Crystal record: SrMnHgGa2 (P4/mmm)

This crystal was modelled from SrCoZnGa2 (P4/mmm) by replacing Zn by Hg, then replacing Co by Mn.

Structure relaxed by r2SCAN in the program VASP. Also run on that structure: PBEsol+SOC (VASP). Relaxed separately: PBEsol (VASP) and the machine-learned potential SevenNet-0.

Computing times, on virtual CPUs of a shared Intel Xeon server
Method | k-points | One run
r2SCAN (VASP) | 8×8×7 | not given
PBEsol (VASP) | 8×8×7 | not given
PBEsol+SOC (VASP) | 8×8×7 | not given
rSCAN (GPAW) | 8×8×7 | 3.9 min on 6 CPUs
SevenNet-0 | n/a | under 1 s on 1 CPU
PBEsol+DMFT (w2dynamics) | 8×8×8 | not given
One run is the wall time to compute the 5-atom cell from scratch, at fixed geometry with those k-points, plus any analysis of its bands, orbitals and charges, which differs between methods. DMFT's k-points and times are for primitive cells, which can have fewer atoms, and one run covers its bands and all the iterations of its loop.

r2SCAN tends to overstate a metal's moments. The formation energy's elemental references include antiferromagnetic fcc Mn. Optical values are for the mean permittivity over polarisations, from direct transitions, broadened by 0.1 eV or more, and lack excitons, local fields and phonons. They have a k-mesh of their own (14×14×12), which can leave them a few per cent off. Free electrons have Gaussian fillings of 0.2 eV here, and an assumed damping of 0.1 eV. In tests on known metals, the reflectance of orange or red light was typically 5 points off, but up to 30 in coloured ones such as copper and gold. In tests on known crystals, the index and extinction at 193 nm were typically 0.1 off, and at times 0.6. Bulk SrMnHgGa2 was computed with parallel spins. At its relaxed geometry under PBEsol, the lower of two antiparallel starts ends about 20 meV per magnetic atom higher, and no other order was tried. That test may not hold for r2SCAN, which finds much larger moments.

The crystal is tetragonal (P4/mmm). Its primitive cell in extended XYZ format, in Å:
5
Lattice="4.741 0 0 0 4.741 0 0 0 5.1381" pbc="T T T"
Mn 2.371 2.371 2.569
Hg 2.371 2.371 0
Ga 0 2.371 2.569
Ga 2.371 0 2.569
Sr 0 0 0

Property | Method and value
Formation energy (eV/atom) | r2SCAN gives −0.207, PBEsol gives −0.203, SevenNet-0 gives −0.208
Spin moment per atom (μB) | r2SCAN gives 0.31, PBEsol gives 0.14, PBEsol+SOC gives 0.17
Volume per atom (Å³) | r2SCAN gives 23.10, PBEsol gives 21.81, SevenNet-0 gives 22.98
Reflectance at 589 nm (%) | r2SCAN gives 48.1, PBEsol gives 46.1
Refractive index at 589 nm | r2SCAN gives 2.97, PBEsol gives 4.08
Extinction coefficient at 193 nm | r2SCAN gives 1.81, PBEsol gives 1.92

It has no band gap in r2SCAN. Dynamical mean-field theory (PBEsol+DMFT in w2dynamics; U = 6 eV and J = 0.76 eV on Mn d) describes the paramagnet at 600 K. Such results depend on U and J. The paramagnet is a metal whose quasiparticles are damped, so its mass enhancement is rough. It has a mass enhancement of 3.3 and unscreened d moments of up to 1.4 μB.

At 0 K, SevenNet-0 finds it unstable, with imaginary vibration at the zone centre (down to 46i cm⁻¹).